Computed properties of SrMg2Cu2 (I4/mmm)

This crystal was derived from SrMg2Zn2 (I4/mmm) by replacing Zn by Cu.

PBEsol: plane-wave DFT (our DFT code), gave the structure
HSE06: hybrid DFT (our DFT code), relaxed for itself
PET-OMat-S: machine-learned potential, relaxed for itself
r2SCAN: meta-GGA DFT (our DFT code), relaxed for itself

Computing times, on virtual CPUs of a shared Intel Xeon server
Method | k-points | One run
PBEsol (our DFT code) | 8×8×8 | 52 s on 1 CPU
r2SCAN (our DFT code) | 8×8×8 | 35 s on 1 CPU
MS-PBEl (VASP) | 8×8×8 | not given
HISS (our DFT code) | 7×7×7 | 62 s on 4 CPUs
HSE06 (our DFT code) | 7×7×7 | 55 s on 4 CPUs
PET-OMat-S | n/a | under 1 s on 1 CPU
One run is the wall time to compute the 5-atom cell from scratch, at fixed geometry with those k-points, plus any analysis of its bands, orbitals and charges, which differs between methods.

HSE06 tends to make a metal's bands too wide and its moments too large, so a GGA is often nearer to measurement. The density of states is a broadened average over interpolated bands, and can be 20% or more from the value at the Fermi level itself.

Property | PBEsol | HSE06 | PET-OMat-S | r2SCAN
Formation energy (eV/atom) | −0.043 | −0.064 | −0.096 | −0.047
Volume per atom (Å³) | 21.47 | 22.88 | 22.31 | 22.01
Bulk modulus (GPa) | 47 | 41 | 41 | 47
Density of states at E_F (states/eV per atom) | 0.55 | 0.47 | n/a | 0.51
Shear modulus (GPa) | 20 | 10 | 18 | 20
Debye temperature from elasticity (K) | 263 | 187 | 252 | 266
Highest phonon at Γ (cm⁻¹) | 269 | 242 | 247 | 265

It has no band gap in PBEsol. It has none in HISS or HSE06 either.

At 0 K, PBEsol finds no imaginary vibration at the zone centre.

The crystal is tetragonal (I4/mmm). Its primitive cell in JSON:
{"lattice_angstrom": [[0.0, -4.2759, 0.0], [-4.2759, 0.0, 0.0], [2.138, -2.138, -5.8705]], "species": ["Mg", "Mg", "Cu", "Cu", "Sr"], "fractional": [[0.75, 0.75, 0.5], [0.25, 0.25, 0.5], [0.396, 0.604, 0.2079], [0.604, 0.396, 0.7921], [0.0, 0.0, 0.0]]}